Relaxed structures: VCu2

In VCu2, every V atom was replaced by Mn, Nb or Ta. Each began in the structure of VCu2, and the atoms and the lattice relaxed within its symmetry.

VCu2 (Cmcm), relaxed in r2SCAN (VASP):
{"group": "Cmcm", "cell": {"a": 7.604, "b": 4.56, "c": 4.198}, "sites": [["Cu", "8g", 0.1705, 0.3425, 0.75], ["V", "4c", 0, 0.1587, 0.25]]}

MnCu2 (Cmcm), spin-polarized, relaxed in PBEsol (VASP):
{"group": "Cmcm", "cell": {"a": 7.789, "b": 4.353, "c": 4.265}, "sites": [["Cu", "8g", 0.1684, 0.3015, 0.25], ["Mn", "4c", 0, 0.2079, 0.75]]}

TaCu2 (started in Fmmm), relaxed in PBEsol (VASP) (doubtful: it relaxed to a cell whose proportions differ from the given one's by over 8%):
{"group": "I4/mmm", "cell": {"a": 2.75, "c": 10.729}, "sites": [["Cu", "4e", 0, 0, 0.1779], ["Ta", "2b", 0, 0, 0.5]]}

NbCu2 (Cmcm), held on the lattice of VCu2, relaxed in r2SCAN (VASP):
{"group": "Cmcm", "cell": {"a": 7.61, "b": 4.555, "c": 4.2}, "sites": [["Cu", "8g", 0.1742, 0.339, 0.75], ["Nb", "4c", 0, 0.1798, 0.25]]}

NbCu2 (Cmcm), held on the lattice of VCu2, relaxed in PBEsol (VASP):
{"group": "Cmcm", "cell": {"a": 7.584, "b": 4.525, "c": 4.179}, "sites": [["Cu", "8g", 0.1737, 0.3378, 0.75], ["Nb", "4c", 0, 0.1804, 0.25]]}
